Relaxed structures: MnAu2Ag

In MnAu2Ag, one Ag atom in 9 was replaced by Ni or Pd. All runs used one cell of 36 atoms, in which the atoms and the lattice relaxed.

Ni substituting for Ag in MnAu2Ag (I-4m2), 1 in 9, spin-polarized, relaxed in r2SCAN:
{"group": "I-4m2", "cell": {"a": 12.007, "c": 8.332}, "sites": [["Ag", "8g", 0.1673, 0.1673, 0], ["Ag", "8i", 0, 0.3344, 0.5005], ["Au", "2a", 0, 0, 0], ["Au", "2c", 0, 0.5, 0.25], ["Au", "8g", 0.1629, 0.1629, 0.5], ["Au", "8h", 0.167, 0.333, 0.75], ["Au", "8i", 0, 0.164, 0.2535], ["Au", "8i", 0, 0.3317, 0.0006], ["Mn", "2d", 0, 0.5, 0.75], ["Mn", "8h", 0.1671, 0.3329, 0.25], ["Mn", "8i", 0, 0.1624, 0.7425], ["Ni", "2b", 0, 0, 0.5]]}

Ni substituting for Ag in MnAu2Ag (I-4m2), 1 in 9, spin-polarized, relaxed in PBEsol:
{"group": "I-4m2", "cell": {"a": 11.899, "c": 8.138}, "sites": [["Ag", "8g", 0.1671, 0.1671, 0], ["Ag", "8i", 0, 0.334, 0.5002], ["Au", "2a", 0, 0, 0], ["Au", "2c", 0, 0.5, 0.25], ["Au", "8g", 0.1635, 0.1635, 0.5], ["Au", "8h", 0.1669, 0.3331, 0.75], ["Au", "8i", 0, 0.1639, 0.2533], ["Au", "8i", 0, 0.3319, 0.0005], ["Mn", "2d", 0, 0.5, 0.75], ["Mn", "8h", 0.1671, 0.3329, 0.25], ["Mn", "8i", 0, 0.1623, 0.7427], ["Ni", "2b", 0, 0, 0.5]]}

Pd substituting for Ag in MnAu2Ag (I-4m2), 1 in 9, spin-polarized, relaxed in r2SCAN:
{"group": "I-4m2", "cell": {"a": 12.042, "c": 8.346}, "sites": [["Ag", "8g", 0.1666, 0.1666, 0], ["Ag", "8i", 0, 0.3337, 0.5006], ["Au", "2a", 0, 0, 0], ["Au", "2c", 0, 0.5, 0.25], ["Au", "8g", 0.1663, 0.1663, 0.5], ["Au", "8h", 0.1666, 0.3334, 0.75], ["Au", "8i", 0, 0.1677, 0.2508], ["Au", "8i", 0, 0.3328, 0.9993], ["Mn", "2d", 0, 0.5, 0.75], ["Mn", "8h", 0.1667, 0.3333, 0.25], ["Mn", "8i", 0, 0.1626, 0.7435], ["Pd", "2b", 0, 0, 0.5]]}

Pd substituting for Ag in MnAu2Ag (I-4m2), 1 in 9, spin-polarized, relaxed in PBEsol:
{"group": "I-4m2", "cell": {"a": 11.936, "c": 8.146}, "sites": [["Ag", "8g", 0.1667, 0.1667, 0], ["Ag", "8i", 0, 0.3336, 0.5004], ["Au", "2a", 0, 0, 0], ["Au", "2c", 0, 0.5, 0.25], ["Au", "8g", 0.1662, 0.1662, 0.5], ["Au", "8h", 0.1666, 0.3334, 0.75], ["Au", "8i", 0, 0.1673, 0.2506], ["Au", "8i", 0, 0.3329, 0.9995], ["Mn", "2d", 0, 0.5, 0.75], ["Mn", "8h", 0.1668, 0.3332, 0.25], ["Mn", "8i", 0, 0.1631, 0.7447], ["Pd", "2b", 0, 0, 0.5]]}
